Relaxed structures: TaW2MoS8

One point defect at a time was put into TaW2MoS8: S vacancy (site 6 of 8); S-on-W antisite (site 1 of 2). The perfect cell has 24 atoms. Its lattice was held, and the atoms relaxed.

TaW2MoS8 (P1), relaxed in r2SCAN+D3(BJ):
24
Lattice="0.0005 -6.4199 0.0001 1.1562 -3.21 -5.4445 11.4106 1.604 5.2714" pbc="T T T"
W 3.963 -8.025 -3.906
W 3.963 -4.815 -3.906
S 2.263 -6.42 -3.316
S 2.263 -3.21 -3.316
S 5.275 -6.42 -2.676
S 5.275 -3.21 -2.676
Mo 3.381 -6.42 -1.171
Mo 3.381 -3.21 -1.171
S 1.68 -4.815 -0.585
S 1.68 -1.605 -0.585
S 7.841 -6.421 -0.249
S 7.841 -3.211 -0.249
S 4.697 -4.815 0.055
S 4.697 -1.605 0.055
S 10.922 -6.42 0.405
S 10.922 -3.211 0.404
Ta 9.189 -4.816 0.984
Ta 9.189 -1.606 0.984
S 7.283 -4.816 2.519
S 7.283 -1.606 2.519
S 10.307 -4.816 3.162
S 10.307 -1.606 3.162
W 8.603 -3.211 3.742
W 8.603 -0.001 3.742

TaW2MoS8 (P1), relaxed in rVV10:
24
Lattice="0.0005 -6.5102 0.0001 1.1724 -3.2551 -5.5208 11.4899 1.6267 5.3281" pbc="T T T"
W 3.998 -8.138 -3.966
W 3.998 -4.883 -3.966
S 2.273 -6.511 -3.367
S 2.273 -3.255 -3.367
S 5.331 -6.51 -2.717
S 5.331 -3.255 -2.717
Mo 3.408 -6.51 -1.191
Mo 3.408 -3.255 -1.191
S 1.682 -4.883 -0.599
S 1.682 -1.628 -0.599
S 7.89 -6.511 -0.266
S 7.89 -3.256 -0.266
S 4.745 -4.883 0.051
S 4.745 -1.628 0.051
S 11.015 -6.511 0.398
S 11.015 -3.256 0.397
Ta 9.257 -4.883 0.988
Ta 9.257 -1.628 0.988
S 7.32 -4.883 2.54
S 7.32 -1.628 2.54
S 10.395 -4.883 3.193
S 10.395 -1.628 3.193
W 8.664 -3.256 3.778
W 8.664 -0.001 3.778

A neutral S vacancy (site 6 of 8) in TaW2MoS8 (P1), 24-atom cell, relaxed in r2SCAN+D3(BJ):
23
Lattice="0.0005 -6.4199 0.0001 1.1562 -3.21 -5.4445 11.4106 1.604 5.2714" pbc="T T T"
W 3.956 -8.025 -3.909
W 3.961 -4.815 -3.908
S 2.258 -6.417 -3.318
S 2.258 -3.213 -3.318
S 5.272 -6.421 -2.678
S 5.271 -3.209 -2.679
Mo 3.377 -6.42 -1.173
Mo 3.378 -3.21 -1.173
S 1.675 -4.815 -0.589
S 1.676 -1.605 -0.586
S 7.745 -3.211 -0.262
S 7.881 -6.421 -0.209
S 4.693 -4.816 0.054
S 4.695 -1.604 0.053
S 10.905 -6.421 0.397
Ta 9.218 -4.715 0.934
Ta 9.217 -1.707 0.934
S 7.319 -4.854 2.51
S 7.318 -1.567 2.51
S 10.297 -4.845 3.181
S 10.297 -1.576 3.18
W 8.616 -3.211 3.715
W 8.594 -0.001 3.85

A neutral S vacancy (site 6 of 8) in TaW2MoS8 (P1), 24-atom cell, relaxed in rVV10:
23
Lattice="0.0005 -6.5102 0.0001 1.1724 -3.2551 -5.5208 11.4899 1.6267 5.3281" pbc="T T T"
W 3.992 -8.138 -3.966
W 3.996 -4.883 -3.966
S 2.267 -6.508 -3.367
S 2.267 -3.258 -3.367
S 5.328 -6.511 -2.717
S 5.326 -3.254 -2.719
Mo 3.405 -6.51 -1.191
Mo 3.405 -3.255 -1.191
S 1.677 -4.883 -0.6
S 1.678 -1.628 -0.598
S 7.794 -3.256 -0.28
S 7.931 -6.511 -0.225
S 4.741 -4.883 0.052
S 4.742 -1.627 0.051
S 10.998 -6.511 0.391
Ta 9.287 -4.782 0.936
Ta 9.287 -1.73 0.936
S 7.359 -4.92 2.529
S 7.358 -1.592 2.529
S 10.385 -4.913 3.209
S 10.385 -1.599 3.209
W 8.676 -3.256 3.754
W 8.656 -0.001 3.883

A neutral S-on-W antisite (site 1 of 2) in TaW2MoS8 (P1), 24-atom cell, relaxed in r2SCAN+D3(BJ):
24
Lattice="0.0005 -6.4199 0.0001 1.1562 -3.21 -5.4445 11.4106 1.604 5.2714" pbc="T T T"
W 3.957 -8.024 -3.891
W 3.957 -4.816 -3.893
S 2.258 -6.419 -3.298
S 2.259 -3.211 -3.3
S 5.272 -6.419 -2.66
S 5.274 -3.211 -2.664
Mo 3.381 -6.419 -1.154
Mo 3.38 -3.211 -1.156
S 1.678 -4.815 -0.57
S 1.677 -1.606 -0.575
S 7.871 -3.21 -0.26
S 7.735 -6.422 -0.107
S 4.696 -4.813 0.073
S 4.696 -1.606 0.071
S 10.896 -3.21 0.382
S 10.958 -6.421 0.575
Ta 9.177 -4.894 1.034
Ta 9.176 -1.528 1.039
S 7.253 -4.852 2.568
S 7.248 -1.566 2.568
S 8.762 -3.216 3.011
S 10.315 -4.852 3.216
S 10.32 -1.565 3.219
W 8.613 -0.003 3.693

A neutral S-on-W antisite (site 1 of 2) in TaW2MoS8 (P1), 24-atom cell, relaxed in rVV10:
24
Lattice="0.0005 -6.5102 0.0001 1.1724 -3.2551 -5.5208 11.4899 1.6267 5.3281" pbc="T T T"
W 3.992 -8.137 -3.948
W 3.993 -4.884 -3.95
S 2.267 -6.509 -3.347
S 2.269 -3.256 -3.349
S 5.327 -6.51 -2.699
S 5.327 -3.255 -2.703
Mo 3.407 -6.509 -1.173
Mo 3.406 -3.256 -1.174
S 1.678 -4.882 -0.581
S 1.679 -1.628 -0.585
S 7.92 -3.256 -0.274
S 7.786 -6.51 -0.123
S 4.742 -4.881 0.071
S 4.741 -1.629 0.069
S 10.99 -3.256 0.377
S 11.046 -6.51 0.563
Ta 9.245 -4.962 1.039
Ta 9.245 -1.549 1.036
S 7.284 -4.934 2.586
S 7.287 -1.581 2.586
S 8.826 -3.254 3.038
S 10.413 -4.937 3.247
S 10.411 -1.579 3.245
W 8.672 0 3.738
